Relaxed structures: In4AlP4As

Films of In4AlP4As with (100) faces were cut to different thicknesses. Each has the bulk's composition, and bare surfaces. Indices refer to the conventional cell of the ordered crystal (I-4m2). The in-plane lattice was held at the bulk's, and all atoms relaxed.

The (100) surface of In4AlP4As (I-4m2), 4.1 Å film, relaxed in PBEsol:
20
Lattice="4.1268 0 0 0 29.1302 0 0 0 15.0635" pbc="T T F"
As 0 7.47 5.898
P 0 1.574 6.318
P 0 19.186 6.332
P 0 24.914 6.321
P 0 13.508 6.468
In 2.063 8.556 7.023
In 2.063 26.023 7.216
In 2.063 2.61 7.282
Al 2.063 14.358 7.309
In 2.063 20.169 7.38
In 0 5.604 7.683
In 0 11.458 7.847
In 0 17.175 7.782
Al 0 28.923 7.755
In 0 23.121 8.04
P 2.063 28.073 8.596
P 2.063 4.621 8.732
P 2.063 10.349 8.742
P 2.063 16.139 8.746
As 2.063 22.035 9.165

The (100) surface of In4AlP4As (I-4m2), 6.2 Å film, relaxed in PBEsol:
30
Lattice="4.1268 0 0 0 29.1302 0 0 0 17.127" pbc="T T F"
As 0 7.254 6.151
P 0 13.313 6.31
P 0 18.734 6.255
P 0 24.859 6.256
P 0 1.263 6.4
In 2.063 8.646 6.832
In 2.063 20.044 6.822
In 2.063 26.16 6.845
In 2.063 2.584 6.903
Al 2.063 14.344 6.915
Al 0 0.222 8.564
P 2.063 4.526 8.564
In 0 6.066 8.564
P 2.063 10.51 8.564
In 0 12.036 8.564
P 2.063 16.031 8.564
In 0 17.561 8.564
As 2.063 22.025 8.564
In 0 23.673 8.564
P 2.063 28.052 8.564
In 2.063 2.584 10.224
Al 2.063 14.344 10.212
In 2.063 8.646 10.295
In 2.063 20.044 10.305
In 2.063 26.16 10.282
P 0 1.263 10.727
P 0 13.313 10.817
P 0 18.734 10.872
P 0 24.859 10.871
As 0 7.254 10.976

The (100) surface of In4AlP4As (I-4m2), 6.2 Å film, relaxed in r2SCAN:
30
Lattice="4.1398 0 0 0 29.2996 0 0 0 17.127" pbc="T T F"
As 0 7.304 6.153
P 0 13.411 6.32
P 0 18.854 6.259
P 0 25.012 6.26
P 0 1.275 6.411
In 2.07 8.699 6.811
In 2.07 20.168 6.803
In 2.07 26.317 6.824
In 2.07 2.603 6.882
Al 2.07 14.437 6.897
Al 0 0.203 8.564
P 2.07 4.539 8.564
In 0 6.084 8.564
P 2.07 10.558 8.564
In 0 12.089 8.564
P 2.07 16.105 8.564
In 0 17.643 8.564
As 2.07 22.142 8.564
In 0 23.792 8.564
P 2.07 28.204 8.564
In 2.07 2.603 10.245
Al 2.07 14.437 10.23
In 2.07 8.699 10.316
In 2.07 20.168 10.324
In 2.07 26.317 10.303
P 0 1.275 10.716
P 0 13.411 10.807
P 0 18.854 10.868
P 0 25.012 10.867
As 0 7.304 10.974

The (100) surface of In4AlP4As (I-4m2), 8.3 Å film, relaxed in PBEsol:
40
Lattice="4.1268 0 0 0 29.1302 0 0 0 19.1905" pbc="T T F"
As 0 7.394 6.092
P 0 24.808 6.113
P 0 1.262 6.246
P 0 18.627 6.349
P 0 13.386 6.48
In 2.063 26.05 6.827
In 2.063 2.505 6.92
In 2.063 8.656 7.01
In 2.063 19.906 6.996
Al 2.063 14.344 7.205
Al 0 0.101 8.296
In 0 5.951 8.304
In 0 23.523 8.312
P 2.063 27.972 8.444
P 2.063 4.458 8.494
In 0 11.951 8.59
In 0 17.465 8.616
As 2.063 21.938 8.607
P 2.063 10.461 8.752
P 2.063 15.979 8.876
P 0 1.413 10.315
P 0 25.026 10.439
In 2.063 2.9 10.575
As 0 7.373 10.584
In 2.063 26.516 10.601
P 0 13.407 10.746
P 0 19.023 10.697
In 2.063 8.958 10.878
Al 2.063 14.666 10.894
In 2.063 20.516 10.886
Al 0 28.909 11.985
In 0 5.341 12.195
In 0 23.221 12.181
In 0 17.07 12.27
In 0 11.485 12.363
P 2.063 27.951 12.711
P 2.063 4.062 12.842
P 2.063 15.827 12.944
P 2.063 10.243 13.077
As 2.063 21.959 13.098

The (100) surface of In4AlP4As (I-4m2), 8.3 Å film, relaxed in r2SCAN:
40
Lattice="4.1398 0 0 0 29.2996 0 0 0 19.1905" pbc="T T F"
As 0 7.434 6.096
P 0 24.96 6.111
P 0 1.272 6.261
P 0 18.745 6.342
P 0 13.48 6.487
In 2.07 26.212 6.798
In 2.07 2.53 6.893
In 2.07 8.71 6.983
In 2.07 20.031 6.964
Al 2.07 14.44 7.177
Al 0 0.094 8.302
In 0 5.979 8.309
In 0 23.652 8.306
P 2.07 28.128 8.435
P 2.07 4.476 8.489
In 0 12.013 8.586
In 0 17.558 8.606
As 2.07 22.061 8.59
P 2.07 10.513 8.74
P 2.07 16.059 8.86
P 0 1.409 10.331
P 0 25.163 10.45
In 2.07 2.908 10.585
As 0 7.411 10.601
In 2.07 26.662 10.605
P 0 19.125 10.701
P 0 13.479 10.755
In 2.07 9.002 10.884
Al 2.07 14.744 10.888
In 2.07 20.628 10.881
Al 0 29.089 12.014
In 0 5.381 12.227
In 0 23.36 12.208
In 0 17.18 12.298
In 0 11.563 12.393
P 2.07 28.129 12.704
P 2.07 4.095 12.848
P 2.07 15.921 12.929
P 2.07 10.31 13.08
As 2.07 22.084 13.095
